Relaxed structures: GeO2

The crystal structure of GeO2 was changed from rutile to anatase or fluorite. The composition was held, and the atoms and the lattice relaxed within each structure's symmetry.

GeO2 (Fm-3m), unstable to distortion according to a learned potential, relaxed in PBEsol (VASP):
{"group": "Fm-3m", "cell": {"a": 4.776}, "sites": [["Ge", "4a", 0, 0, 0], ["O", "8c", 0.25, 0.25, 0.25]]}
